Relaxed structures: Ta5Cu

Films of Ta5Cu with (110) faces were cut to different thicknesses. Each has the bulk's composition, and bare surfaces. Indices refer to the conventional cell of the ordered crystal (C2/m). On the cubic axes of the simpler crystal in which Cu and Ta aren't told apart, (110) is of the type {310}. The in-plane lattice was held at the bulk's, and all atoms relaxed.

Ta5Cu (C2/m), relaxed in r2SCAN:
{"group": "C2/m", "cell": {"a": 10.251, "b": 3.401, "c": 6.19, "beta": 108.0}, "sites": [["Cu", "2c", 0, 0, 0.5], ["Ta", "2a", 0, 0, 0], ["Ta", "4i", 0.1613, 0.5, 0.3333], ["Ta", "4i", 0.1639, 0.5, 0.8278]]}

Ta5Cu (C2/m), relaxed in PBEsol:
{"group": "C2/m", "cell": {"a": 10.183, "b": 3.383, "c": 6.14, "beta": 107.85}, "sites": [["Cu", "2c", 0, 0, 0.5], ["Ta", "2a", 0, 0, 0], ["Ta", "4i", 0.1611, 0.5, 0.3337], ["Ta", "4i", 0.164, 0.5, 0.8276]]}

The (110) surface of Ta5Cu (C2/m), 6.4 Å film, relaxed in r2SCAN:
12
Lattice="6.1901 -0.0067 0 -1.5786 5.1641 0 0 0 18.3588" pbc="T T F"
Ta 3.068 4.126 6.778
Ta 0.173 4.209 6.914
Cu 3.174 1.303 7.321
Ta 0.054 1.145 7.469
Ta 4.61 3.175 8.724
Ta 1.634 3.028 8.854
Ta 4.552 0.329 9.505
Ta 1.577 0.182 9.634
Ta -0.058 2.219 10.89
Cu 3.013 2.054 11.038
Ta 4.435 4.313 11.445
Ta 1.539 4.395 11.581

The (110) surface of Ta5Cu (C2/m), 6.4 Å film, relaxed in PBEsol:
12
Lattice="6.1402 -0.0001 0 -1.5604 5.133 0 0 0 18.3588" pbc="T T F"
Ta 3.051 4.09 6.785
Ta 0.176 4.166 6.924
Cu 3.145 1.293 7.326
Ta 0.056 1.126 7.474
Ta 4.576 3.156 8.733
Ta 1.622 3.013 8.86
Ta 4.518 0.332 9.498
Ta 1.564 0.188 9.625
Ta -0.056 2.219 10.885
Cu 2.995 2.052 11.033
Ta 4.404 4.312 11.434
Ta 1.529 4.387 11.574

The (110) surface of Ta5Cu (C2/m), 9.6 Å film, relaxed in r2SCAN:
18
Lattice="6.1901 -0.0067 0 -1.5786 5.1641 0 0 0 21.553" pbc="T T F"
Ta 3.063 4.08 6.724
Ta 0.054 4.292 6.823
Cu 3.183 1.205 7.447
Ta -0.051 1.125 7.528
Ta 1.572 3.106 8.702
Ta 4.589 3.216 8.686
Ta 4.619 0.225 9.649
Ta 1.585 0.186 9.666
Ta -0.002 2.243 10.776
Cu 3.093 2.239 10.776
Ta 1.566 4.253 11.904
Ta 4.6 4.292 11.887
Ta 1.596 1.262 12.867
Ta 4.613 1.372 12.851
Ta 0.046 3.36 14.025
Cu 3.002 3.274 14.106
Ta -0.059 0.193 14.73
Ta 3.122 0.398 14.829

The (110) surface of Ta5Cu (C2/m), 9.6 Å film, relaxed in PBEsol:
18
Lattice="6.1402 -0.0001 0 -1.5604 5.133 0 0 0 21.553" pbc="T T F"
Ta 3.049 4.065 6.744
Ta 0.057 4.246 6.836
Ta -0.038 1.114 7.549
Cu 3.152 1.205 7.463
Ta 1.566 3.096 8.714
Ta 4.562 3.194 8.701
Ta 1.576 0.192 9.671
Ta 4.584 0.225 9.652
Ta 0 2.23 10.776
Cu 3.07 2.23 10.776
Ta 1.556 4.235 11.901
Ta 4.564 4.268 11.882
Ta 4.574 1.364 12.839
Ta 1.578 1.265 12.852
Ta 0.038 3.346 14.004
Cu 2.989 3.255 14.09
Ta -0.057 0.214 14.717
Ta 3.091 0.394 14.809

The (110) surface of Ta5Cu (C2/m), 12.8 Å film, relaxed in r2SCAN:
24
Lattice="6.1901 -0.0067 0 -1.5786 5.1641 0 0 0 24.7471" pbc="T T F"
Ta 3.05 4.064 6.71
Ta 0.065 4.258 6.826
Cu 3.175 1.2 7.417
Ta -0.049 1.117 7.511
Ta 1.578 3.088 8.718
Ta 4.576 3.206 8.672
Ta 4.612 0.231 9.622
Ta 1.566 0.189 9.652
Ta -0.032 2.243 10.801
Cu 3.103 2.202 10.81
Ta 1.544 4.299 11.821
Ta 4.594 4.323 11.841
Ta 1.59 1.276 12.906
Ta 4.641 1.301 12.926
Ta 0.026 3.363 13.946
Cu 3.081 3.398 13.937
Ta 3.151 0.205 15.125
Ta 0.006 0.253 15.095
Ta 4.606 2.512 16.029
Ta 1.608 2.394 16.075
Ta 0.043 4.489 17.236
Cu 3.009 4.399 17.33
Ta -0.071 1.349 17.921
Ta 3.134 1.536 18.037

The (110) surface of Ta5Cu (C2/m), 12.8 Å film, relaxed in PBEsol:
24
Lattice="6.1402 -0.0001 0 -1.5604 5.133 0 0 0 24.7471" pbc="T T F"
Ta 3.041 4.056 6.739
Ta 0.072 4.221 6.855
Cu 3.149 1.211 7.434
Ta -0.036 1.116 7.538
Ta 1.576 3.08 8.741
Ta 4.55 3.192 8.7
Ta 4.576 0.242 9.629
Ta 1.558 0.2 9.664
Ta -0.027 2.232 10.814
Cu 3.082 2.19 10.824
Ta 1.54 4.281 11.822
Ta 4.561 4.304 11.841
Ta 1.579 1.27 12.906
Ta 4.601 1.293 12.925
Ta 0.026 3.342 13.933
Cu 3.058 3.385 13.923
Ta 0.002 0.242 15.083
Ta 3.124 0.199 15.118
Ta 1.59 2.382 16.047
Ta 4.564 2.495 16.006
Ta 0.035 4.459 17.209
Cu 2.991 4.363 17.313
Ta -0.072 1.353 17.892
Ta 3.099 1.518 18.008
